Relaxed structures: SrSn2Te3

In SrSn2Te3, every Sn atom was replaced by Ge or Pb. Each began in the structure of SrSn2Te3, and the atoms and the lattice relaxed within its symmetry.

SrSn2Te3 (Immm), relaxed in PBEsol (VASP):
{"group": "Immm", "cell": {"a": 4.536, "b": 6.399, "c": 13.685}, "sites": [["Sn", "4i", 0, 0, 0.3355], ["Sr", "2a", 0, 0, 0], ["Te", "2d", 0, 0.5, 0], ["Te", "4j", 0, 0.5, 0.3258]]}

SrSn2Te3 (Immm), relaxed in LDA (GPAW):
{"group": "Immm", "cell": {"a": 4.482, "b": 6.328, "c": 13.534}, "sites": [["Sn", "4i", 0, 0, 0.3355], ["Sr", "2a", 0, 0, 0], ["Te", "2d", 0, 0.5, 0], ["Te", "4j", 0, 0.5, 0.326]]}

SrSn2Te3 (Immm), relaxed in r2SCAN (VASP):
{"group": "Immm", "cell": {"a": 4.6, "b": 6.487, "c": 13.863}, "sites": [["Sn", "4i", 0, 0, 0.3349], ["Sr", "2a", 0, 0, 0], ["Te", "2d", 0, 0.5, 0], ["Te", "4j", 0, 0.5, 0.326]]}

SrGe2Te3 (Immm), unstable to distortion according to a learned potential, relaxed in LDA (GPAW):
{"group": "Immm", "cell": {"a": 4.278, "b": 6.128, "c": 13.099}, "sites": [["Ge", "4i", 0, 0, 0.3365], ["Sr", "2a", 0, 0, 0], ["Te", "2d", 0, 0.5, 0], ["Te", "4j", 0, 0.5, 0.316]]}

SrGe2Te3 (Immm), unstable to distortion according to a learned potential, relaxed in r2SCAN (VASP):
{"group": "Immm", "cell": {"a": 4.391, "b": 6.275, "c": 13.411}, "sites": [["Ge", "4i", 0, 0, 0.3349], ["Sr", "2a", 0, 0, 0], ["Te", "2d", 0, 0.5, 0], ["Te", "4j", 0, 0.5, 0.316]]}

SrPb2Te3 (Immm), relaxed in LDA (GPAW):
{"group": "Immm", "cell": {"a": 4.547, "b": 6.415, "c": 13.683}, "sites": [["Pb", "4i", 0, 0, 0.3345], ["Sr", "2a", 0, 0, 0], ["Te", "2d", 0, 0.5, 0], ["Te", "4j", 0, 0.5, 0.3294]]}

SrPb2Te3 (Immm), relaxed in r2SCAN (VASP):
{"group": "Immm", "cell": {"a": 4.671, "b": 6.588, "c": 14.037}, "sites": [["Pb", "4i", 0, 0, 0.3338], ["Sr", "2a", 0, 0, 0], ["Te", "2d", 0, 0.5, 0], ["Te", "4j", 0, 0.5, 0.3296]]}

SrPb2Te3 (Immm), held on the lattice of SrSn2Te3, relaxed in PBEsol (VASP):
{"group": "Immm", "cell": {"a": 4.536, "b": 6.399, "c": 13.685}, "sites": [["Pb", "4i", 0, 0, 0.3345], ["Sr", "2a", 0, 0, 0], ["Te", "2d", 0, 0.5, 0], ["Te", "4j", 0, 0.5, 0.3297]]}

SrPb2Te3 (Immm), held on the lattice of SrSn2Te3, relaxed in LDA (GPAW):
{"group": "Immm", "cell": {"a": 4.482, "b": 6.327, "c": 13.534}, "sites": [["Pb", "4i", 0, 0, 0.3346], ["Sr", "2a", 0, 0, 0], ["Te", "2d", 0, 0.5, 0], ["Te", "4j", 0, 0.5, 0.3297]]}

SrPb2Te3 (Immm), held on the lattice of SrSn2Te3, relaxed in r2SCAN (VASP):
{"group": "Immm", "cell": {"a": 4.6, "b": 6.487, "c": 13.864}, "sites": [["Pb", "4i", 0, 0, 0.3341], ["Sr", "2a", 0, 0, 0], ["Te", "2d", 0, 0.5, 0], ["Te", "4j", 0, 0.5, 0.3299]]}
